Relaxed structures: Al3GaSb4

Biaxial strain was applied to Al3GaSb4 in the (001) plane. Positive strain is tensile. The atoms and the rest of the lattice relaxed, so that the only stress is the imposed one.

Al3GaSb4 (P-43m), -2% biaxial strain in the (001) plane, relaxed in PBEsol (ABINIT):
{"group": "P-42m", "cell": {"a": 6.026, "c": 6.267}, "sites": [["Al", "1d", 0.5, 0.5, 0], ["Al", "2f", 0, 0.5, 0.5], ["Ga", "1a", 0, 0, 0], ["Sb", "4n", 0.2494, 0.2494, 0.7509]]}

Al3GaSb4 (P-43m), -1% biaxial strain in the (001) plane, relaxed in PBEsol (ABINIT):
{"group": "P-42m", "cell": {"a": 6.087, "c": 6.208}, "sites": [["Al", "1d", 0.5, 0.5, 0], ["Al", "2f", 0, 0.5, 0.5], ["Ga", "1a", 0, 0, 0], ["Sb", "4n", 0.2493, 0.2493, 0.7508]]}

Al3GaSb4 (P-43m), +1% biaxial strain in the (001) plane, relaxed in PBEsol (ABINIT):
{"group": "P-42m", "cell": {"a": 6.21, "c": 6.088}, "sites": [["Al", "1d", 0.5, 0.5, 0], ["Al", "2f", 0, 0.5, 0.5], ["Ga", "1a", 0, 0, 0], ["Sb", "4n", 0.2493, 0.2493, 0.7506]]}

Al3GaSb4 (P-43m), +2% biaxial strain in the (001) plane, relaxed in PBEsol (ABINIT):
{"group": "P-42m", "cell": {"a": 6.272, "c": 6.026}, "sites": [["Al", "1d", 0.5, 0.5, 0], ["Al", "2f", 0, 0.5, 0.5], ["Ga", "1a", 0, 0, 0], ["Sb", "4n", 0.2493, 0.2493, 0.7504]]}

Al3GaSb4 (P-43m), +2% biaxial strain in the (001) plane, other dimensions held, relaxed in PBEsol (ABINIT):
{"group": "P-42m", "cell": {"a": 6.272, "c": 6.149}, "sites": [["Al", "1d", 0.5, 0.5, 0], ["Al", "2f", 0, 0.5, 0.5], ["Ga", "1a", 0, 0, 0], ["Sb", "4n", 0.2494, 0.2494, 0.7505]]}
